CuFeV2O6 (R3)

The starting structure is that of MnNiTi2O6 (R3), with Mn replaced by Fe, Ni replaced by Cu, and Ti replaced by V.

VASP relaxed the atoms and the lattice in PBE+U, with PBE PAW potentials (O, V_pv, Fe_pv, Cu), a 520 eV cutoff, Gaussian smearing of 0.05 eV, U = 3.25 eV on V d, U = 5.3 eV on Fe d and 6×6×6 k-points along the computed cell's own vectors. r2SCAN was run once at that geometry, with no U, from the same starting spins. The spins are collinear and spin–orbit coupling is left out, so no moment has an orbital part. An atom's moment is the part within a sphere round it, so the atoms' moments needn't add up to the cell's. In a test, such moments on V to Ni lay typically 0.2 to 0.4 μB from measured ordered moments. In a test, a search of spin orders like the one below ended with antiparallel spins for three in four known antiferromagnets, and with parallel ones for seven in eight ferromagnets.

Computing times, on virtual CPUs of a shared Intel Xeon server
Method | k-points | Work | Runs | Total CPU time
PBE+U (VASP) | 6×6×6 | 1 cell of 10 atoms, relaxed | 7 | 48 min
r2SCAN (VASP) | 6×6×6 | 1 cell of 10 atoms, fixed geometry | 1 | 49 min
A total includes any relaxation, mostly from another method's geometry, and further runs for band edges, spin states, other properties or references, whose cells and meshes can differ.

A machine-learned potential finds that the relaxed structure, once disturbed, distorts and gains about 9 meV per atom or more. The PBE+U formation energy is against the pure elements, each relaxed by the same method but with no U on V or Fe. It includes the fitted corrections of Wang et al. (2021) that the Materials Project uses: −0.687 eV for each O, −1.700 eV for each V and −2.256 eV for each Fe. In a test on known compounds, such values lay typically 0.05 eV per atom from measured enthalpies, and over 0.18 in one case of ten. It doesn't show whether the crystal is stable against other compounds.

The crystal is trigonal, R3 (No. 146, hexagonal axes), with a = 5.090 Å, c = 13.969 Å. These and the sites are of the conventional cell, and the computed one has 10 atoms.

Element | Site | Position | Spin moment in PBE+U (μB) | Spin moment in r2SCAN (μB)
O | 9b | 0.3471, 0.3314, 0.0904 | 0.05 | 0.04
O | 9b | 0.3127, 0.0300, 0.2476 | 0.03 | 0.01
V | 3a | 0, 0, 0.8475 | 1.26 | 1.34
V | 3a | 0, 0, 0.1513 | 1.14 | 1.20
Fe | 3a | 0, 0, 0.3536 | 4.29 | 4.05
Cu | 3a | 0, 0, 0.6329 | −0.13 | −0.25

Net spin moment of the 10-atom cell: PBE+U gives 7.00 μB, r2SCAN gives 6.76 μB
Formation energy: PBE+U gives −1.924 eV/atom
Volume: PBE+U gives 10.45 Å³ per atom

In PBE+U the state given has parallel spins, and a gap at the computed k-points. Its spins started with sizes of 3 μB on V, 5 μB on Fe and 1 μB on Cu. The crystal was first relaxed from a start with parallel spins, and two other patterns of signs were then tried at that geometry. The first state is the one given. The nearest other had antiparallel spins that don't cancel, with a net moment of 4.58 μB for this cell, and lay 72 meV per atom of Fe or V above it. An order that wasn't tried may lie lower. The relaxation kept the symmetry of the atoms and their starting spins. Any distortions of under 0.02 Å were then averaged out.